Crystal record: VW3CN3 (Amm2)

This crystal was built from NbW3CN3 (Amm2; itself made from WN by substitution) by replacing Nb by V.

r2SCAN: meta-GGA DFT, gave the structure
HSE06: hybrid DFT, relaxed for itself
PBEsol: plane-wave DFT, relaxed for itself

Computing times, on virtual CPUs of a shared Intel Xeon server
Method | k-points | One run
r2SCAN | 14×8×8 | 3.4 min on 1 CPU
PBEsol | 14×8×8 | 1.8 min on 1 CPU
r2SCAN+SOC | 14×8×8 | 3.3 min on 2 CPUs
HSE06 | 11×7×7 | 94 s on 6 CPUs
PBEsol+DMFT (w2dynamics) | 14×8×8 | not given
One run is the wall time to compute the 8-atom cell from scratch, at fixed geometry with those k-points, plus any analysis of its bands, orbitals and charges, which differs between methods. DMFT's k-points and times are for primitive cells, which can have fewer atoms, and one run covers its bands and all the iterations of its loop.

The formation energy's elemental references include diamond-cubic C. The resistivity is only the part that phonons cause in a perfect, ordered crystal, by the Boltzmann equation with harmonic phonons and no thermal expansion. In tests, half of 74 compounds measured 1.1 to 2 times r2SCAN's value, or 1.2 to 2.1 times PBEsol's, in part from their defects. A quarter measured more, carbides often several times as much, and a few about a third less than was computed. Spin-orbit coupling is left out, and can matter with W: in tests with Ta, W, Re, Ir and Pt, leaving it out put the resistivity 4 to 36% low. The mean over directions is the inverse of the mean conductivity, and is near a polycrystal's value. HSE06 tends to make a metal's bands too wide and its moments too large, so a GGA is often nearer to measurement.

The crystal is orthorhombic (Amm2). Its primitive cell in extended XYZ format, in Å:
8
Lattice="2.7983 0 0 0 2.8507 4.94 0 -2.8507 4.94" pbc="T T T"
C 0 0 1.619
N 0 -1.442 4.134
N 0 0 6.578
N 0 1.442 4.134
V 1.399 0 0.013
W 1.399 1.403 2.474
W 1.399 0 4.921
W 1.399 -1.403 2.474

At 0 K, r2SCAN finds no imaginary vibration in a supercell of 160 atoms.

Property | r2SCAN | HSE06 | PBEsol
Formation energy (eV/atom) | −0.506 | −0.416 | −0.571
Volume per atom (Å³) | 9.85 | 9.70 | 9.72
Resistivity from phonons at 300 K (mean over directions), in μΩ cm | 20.8 | n/a | 17.3
Bulk modulus (GPa) | n/a | n/a | 390

It has no band gap in r2SCAN, and the states at the Fermi level are mainly W d and V d. It has none in HSE06 either. Dynamical mean-field theory (PBEsol+DMFT in w2dynamics; U = 5.8 eV and J = 0.64 eV on V d; a static U of 6 eV on N p) describes the paramagnet at 600 K. Such results depend on U and J, and some true Mott insulators stay metals. The paramagnet is a Fermi liquid. It has a mass enhancement of 1.1 and no large unscreened d moment.